Relaxed structures: In5AlN3P3

One point defect at a time was put into In5AlN3P3: In-on-P antisite (site 3 of 3); F interstitial. The perfect cell has 36 atoms. Its lattice was held, and the atoms relaxed.

A neutral In-on-P antisite (site 3 of 3) in In5AlN3P3 (P3m1), 36-atom cell, relaxed in r2SCAN:
{"group": "P31m", "cell": {"a": 6.573, "c": 18.686}, "sites": [["Al", "3c", 0, 0.6342, 0.0166], ["In", "1a", 0, 0, 0.1315], ["In", "1a", 0, 0, 0.5326], ["In", "1a", 0, 0, 0.8095], ["In", "1a", 0, 0, 0.9535], ["In", "2b", "1/3", "2/3", 0.1515], ["In", "2b", "1/3", "2/3", 0.5245], ["In", "2b", "1/3", "2/3", 0.8172], ["In", "3c", 0, 0.6592, 0.6711], ["In", "3c", 0, 0.6799, 0.3364], ["N", "1a", 0, 0, 0.6483], ["N", "2b", "1/3", "2/3", 0.64], ["N", "3c", 0, 0.649, 0.1146], ["N", "3c", 0, 0.6566, 0.7857], ["P", "1a", 0, 0, 0.2693], ["P", "2b", "1/3", "2/3", 0.2847], ["P", "2b", "1/3", "2/3", 0.9585], ["P", "3c", 0, 0.6737, 0.4698]]}

A neutral In-on-P antisite (site 3 of 3) in In5AlN3P3 (P3m1), 36-atom cell, relaxed in PBEsol:
{"group": "P31m", "cell": {"a": 6.54, "c": 18.674}, "sites": [["Al", "3c", 0, 0.6335, 0.0166], ["In", "1a", 0, 0, 0.1306], ["In", "1a", 0, 0, 0.5333], ["In", "1a", 0, 0, 0.8096], ["In", "1a", 0, 0, 0.9535], ["In", "2b", "1/3", "2/3", 0.1516], ["In", "2b", "1/3", "2/3", 0.5247], ["In", "2b", "1/3", "2/3", 0.8173], ["In", "3c", 0, 0.6593, 0.6712], ["In", "3c", 0, 0.6811, 0.3367], ["N", "1a", 0, 0, 0.6486], ["N", "2b", "1/3", "2/3", 0.64], ["N", "3c", 0, 0.6493, 0.1151], ["N", "3c", 0, 0.6575, 0.7858], ["P", "1a", 0, 0, 0.2683], ["P", "2b", "1/3", "2/3", 0.2847], ["P", "2b", "1/3", "2/3", 0.9575], ["P", "3c", 0, 0.6744, 0.4695]]}

A neutral F interstitial in In5AlN3P3 (P3m1), 36-atom cell, relaxed in r2SCAN:
{"group": "P31m", "cell": {"a": 6.573, "c": 18.686}, "sites": [["Al", "3c", 0, 0.3294, 0.0092], ["F", "1a", 0, 0, 0.8656], ["In", "3c", 0, 0.3333, 0.3353], ["In", "3c", 0, 0.3379, 0.6779], ["In", "3c", 0, 0.6656, 0.1378], ["In", "3c", 0, 0.6684, 0.53], ["In", "3c", 0, 0.6794, 0.8247], ["N", "3c", 0, 0.3314, 0.1102], ["N", "3c", 0, 0.3497, 0.7909], ["N", "3c", 0, 0.6695, 0.6437], ["P", "3c", 0, 0.3346, 0.4689], ["P", "3c", 0, 0.6599, 0.9647], ["P", "3c", 0, 0.6665, 0.2757]]}

A neutral F interstitial in In5AlN3P3 (P3m1), 36-atom cell, relaxed in PBEsol:
{"group": "P31m", "cell": {"a": 6.54, "c": 18.674}, "sites": [["Al", "3c", 0, 0.3286, 0.0091], ["F", "1a", 0, 0, 0.8685], ["In", "3c", 0, 0.3333, 0.3356], ["In", "3c", 0, 0.3374, 0.6777], ["In", "3c", 0, 0.6654, 0.138], ["In", "3c", 0, 0.6684, 0.5301], ["In", "3c", 0, 0.6788, 0.8245], ["N", "3c", 0, 0.3313, 0.1106], ["N", "3c", 0, 0.3481, 0.7907], ["N", "3c", 0, 0.6693, 0.6437], ["P", "3c", 0, 0.3346, 0.4686], ["P", "3c", 0, 0.6591, 0.9639], ["P", "3c", 0, 0.6665, 0.2755]]}
